Orthorhombic GeSi4C from first principles

The starting structure is that of Si (Fd-3m), with 1/6 of the Si replaced by C and 1/6 of the Si replaced by Ge in one ordered arrangement.

The geometry is from LDA (VASP, 520 eV cutoff) under symmetry constraints. Values from the machine-learned potential PET-OMat-S follow a separate relaxation.

Computing times, on virtual CPUs of a shared server
Method | k-points | One run
LDA (VASP) | 10×10×10 | not given
r2SCAN (GPAW) | 10×10×10 | 50 min on 2 CPUs
PET-OMat-S | n/a | under 1 s on 1 CPU
One run is the wall time to compute the 6-atom cell from scratch, at fixed geometry with those k-points, plus any analysis of its bands, orbitals and charges, which differs between methods.

The density of states is a broadened average over interpolated bands, and can be 20% or more from the value at the Fermi level itself. The formation energy's elemental references include diamond-cubic C.

Method | Formation energy (eV/atom) | Volume per atom (Å³) | Bulk modulus (GPa) | Density of states at E_F (states/eV per atom)
LDA | 0.300 | 16.68 | n/a | 0.05
PET-OMat-S | 0.280 | 17.29 | 101 | n/a

It has no band gap in LDA. The tight-binding model GFN1-xTB disagrees on the volume per atom, giving 18.54 Å³.

At 0 K, PET-OMat-S finds no imaginary vibration in a supercell of 24 atoms. In LDA it is unstable against its elements.

The crystal is orthorhombic (Imm2). Its primitive cell in POSCAR format:
GeSi4C
1.0
0 0 -3.6298
0 -3.5644 0
-7.7374 1.7822 -1.8149
C Si Ge
1 4 1
Direct
0.4951 0.5049 0.0097
0.7511 0.7489 0.4978
0.8433 0.1567 0.3134
0.1614 0.8386 0.6773
0.4341 0.0659 0.1319
0.0651 0.4349 0.8699